Computed properties of RbAu2AsS4 (I222)

The starting structure is a calculated one from the Alexandria database (agm004774474).

HSE06: hybrid DFT (our DFT code), gave the structure
r2SCAN: meta-GGA DFT (our DFT code), relaxed for itself
PET-OMAD-S+D3(BJ): machine-learned potential, relaxed for itself
TPSS: meta-GGA DFT (VASP), at the HSE06 geometry

Computing times, on virtual CPUs of a shared AMD EPYC server
Method | k-points | One run
HSE06 (our DFT code) | 5×5×5 | 83 s on 4 CPUs
HSE06 (VASP) | 3×3×3 | not given
r2SCAN (our DFT code) | 5×5×5 | 83 s on 1 CPU
TPSS (VASP) | 5×5×5 | not given
HISS (our DFT code) | 3×3×3 | 1.7 min on 1 CPU
PET-OMAD-S+D3(BJ) | n/a | under 1 s on 1 CPU
One run is the wall time to compute the 8-atom cell from scratch, at fixed geometry with those k-points, plus any analysis of its bands, orbitals and charges, which differs between methods. Semilocal runs correct the energies, forces and stresses of HSE06 (VASP) and HISS (our DFT code) for a coarse k-mesh, and a single run's time leaves them out.

The formation energy's elemental references include the S8 molecule.

data_RbAu2AsS4
_symmetry_space_group_name_H-M 'I222'
_symmetry_Int_Tables_number 23
_cell_length_a 6.235
_cell_length_b 8.346
_cell_length_c 8.873
_cell_angle_alpha 90
_cell_angle_beta 90
_cell_angle_gamma 90
loop_
_atom_site_label
_atom_site_fract_x
_atom_site_fract_y
_atom_site_fract_z
S1 0.1929 0.1545 0.3519
As1 0 0 0.5
Rb1 0 0 0
Au1 0 0.5 0.1669

As has 4 S at 2.20 Å.

At 0 K, PBEsol in our DFT code finds no imaginary vibration at the zone centre, though PET-OMAD-S+D3(BJ) finds it unstable against strain.

Property | HSE06 | r2SCAN | PET-OMAD-S+D3(BJ) | TPSS
Band gap (eV) | 2.37 | 1.51 | n/a | 1.63
Formation energy (eV/atom) | −0.422 | −0.453 | −0.357 | n/a
Volume per atom (Å³) | 28.86 | 27.57 | 23.77 | n/a
Harmonic-mean hole mass (m_e) | n/a | 0.73 | n/a | 0.87
Highest TO phonon at Γ (cm⁻¹) | n/a | n/a | 377 | n/a

In HSE06 the gap is indirect.